Relaxed structures: Ba6HfO8

In Ba6HfO8, one Ba atom in 12 was replaced by Ca or Sr. All runs used one cell of 30 atoms, in which the atoms and the lattice relaxed.

Ca substituting for Ba in Ba6HfO8 (Fm-3m), 1 in 12, relaxed in r2SCAN (VASP):
{"group": "Pmm2", "cell": {"a": 7.597, "b": 10.622, "c": 7.56}, "sites": [["Ba", "1a", 0, 0, 0.0319], ["Ba", "1b", 0, 0.5, 0.9892], ["Ba", "1d", 0.5, 0.5, 0.5185], ["Ba", "4i", 0.2489, 0.2369, 0.7431], ["Ba", "4i", 0.2532, 0.2552, 0.2472], ["Ca", "1c", 0.5, 0, 0.4588], ["Hf", "1b", 0, 0.5, 0.5007], ["Hf", "1c", 0.5, 0, 0.0032], ["O", "2e", 0.2951, 0, 0.8166], ["O", "2e", 0.3102, 0, 0.2193], ["O", "2f", 0.1991, 0.5, 0.6997], ["O", "2f", 0.2042, 0.5, 0.3059], ["O", "2g", 0, 0.247, 0.9977], ["O", "2g", 0, 0.3, 0.495], ["O", "2h", 0.5, 0.1993, 0.9976], ["O", "2h", 0.5, 0.2269, 0.496]]}

Ca substituting for Ba in Ba6HfO8 (Fm-3m), 1 in 12, relaxed in PBEsol (VASP):
{"group": "Pmm2", "cell": {"a": 7.526, "b": 10.524, "c": 7.506}, "sites": [["Ba", "1a", 0, 0, 0.0357], ["Ba", "1b", 0, 0.5, 0.9872], ["Ba", "1d", 0.5, 0.5, 0.5215], ["Ba", "4i", 0.2485, 0.2358, 0.7425], ["Ba", "4i", 0.2536, 0.2565, 0.2464], ["Ca", "1c", 0.5, 0, 0.456], ["Hf", "1b", 0, 0.5, 0.5008], ["Hf", "1c", 0.5, 0, 0.0039], ["O", "2e", 0.2915, 0, 0.8184], ["O", "2e", 0.3099, 0, 0.2207], ["O", "2f", 0.1995, 0.5, 0.7016], ["O", "2f", 0.2064, 0.5, 0.3062], ["O", "2g", 0, 0.2472, 0.9973], ["O", "2g", 0, 0.2986, 0.4935], ["O", "2h", 0.5, 0.2007, 0.9961], ["O", "2h", 0.5, 0.2271, 0.4956]]}

Sr substituting for Ba in Ba6HfO8 (Fm-3m), 1 in 12, relaxed in r2SCAN (VASP):
{"group": "Pmmm", "cell": {"a": 7.53, "b": 7.614, "c": 10.698}, "sites": [["Ba", "8A", 0.2511, 0.2494, 0.2482], ["Ba", "1d", 0.5, 0, 0.5], ["Ba", "1e", 0, 0.5, 0], ["Ba", "1g", 0, 0.5, 0.5], ["Hf", "1a", 0, 0, 0], ["Hf", "1h", 0.5, 0.5, 0.5], ["O", "2q", 0, 0, 0.1984], ["O", "2r", 0, 0.5, 0.2476], ["O", "2s", 0.5, 0, 0.2401], ["O", "2t", 0.5, 0.5, 0.301], ["O", "4y", 0.2043, 0.196, 0], ["O", "4z", 0.3013, 0.2999, 0.5], ["Sr", "1b", 0.5, 0, 0]]}

Sr substituting for Ba in Ba6HfO8 (Fm-3m), 1 in 12, relaxed in PBEsol (VASP):
{"group": "Pmmm", "cell": {"a": 7.467, "b": 7.546, "c": 10.604}, "sites": [["Ba", "8A", 0.251, 0.2494, 0.2482], ["Ba", "1d", 0.5, 0, 0.5], ["Ba", "1e", 0, 0.5, 0], ["Ba", "1g", 0, 0.5, 0.5], ["Hf", "1a", 0, 0, 0], ["Hf", "1h", 0.5, 0.5, 0.5], ["O", "2q", 0, 0, 0.1998], ["O", "2r", 0, 0.5, 0.2477], ["O", "2s", 0.5, 0, 0.2404], ["O", "2t", 0.5, 0.5, 0.2997], ["O", "4y", 0.2053, 0.1974, 0], ["O", "4z", 0.3001, 0.2987, 0.5], ["Sr", "1b", 0.5, 0, 0]]}
